Computed properties of Ag2AuCu2 (Cm)

This crystal was built from Au3Cu2 (C2/m) by replacing 66.7% of the Au by Ag in an ordered pattern.

Method
r2SCAN: meta-GGA DFT, gave the structure
PBEsol: plane-wave DFT, relaxed for itself
PET-OMAD-S: machine-learned potential, relaxed for itself

Computing times, on virtual CPUs of a shared AMD EPYC server
Method | k-points | One run
r2SCAN | 12×12×9 | 3.7 min on 1 CPU
PBEsol | 12×12×9 | 2.5 min on 1 CPU
PET-OMAD-S | n/a | under 1 s on 1 CPU
One run is the wall time to compute the 5-atom cell from scratch, at fixed geometry with those k-points, plus any analysis of its bands, orbitals and charges, which differs between methods.

The density of states is a broadened average over interpolated bands, and can be 20% or more from the value at the Fermi level itself.

Structure
The crystal is monoclinic (Cm). Its primitive cell in extended XYZ format, in Å:
5
Lattice="4.21 -2.0235 0.0383 4.21 2.0235 0.0383 -3.8747 0 4.3935" pbc="T T T"
Cu 2.597 0 0.984
Cu 1.94 0 3.506
Ag 4.532 0 4.462
Ag -0.672 0 2.752
Au 5.239 0 1.707

Properties
Property | r2SCAN | PBEsol | PET-OMAD-S
Formation energy (eV/atom) | 0.041 | 0.036 | 0.032
Volume per atom (Å³) | 15.09 | 14.69 | 14.66
Bulk modulus (GPa) | n/a | 146 | 139
Density of states within 0.4 eV of E_F (states/eV per atom) | 0.27 | 0.28 | n/a

It has no band gap in r2SCAN.

Stability
At 0 K, r2SCAN finds no imaginary vibration at the zone centre. In r2SCAN it is unstable against its elements.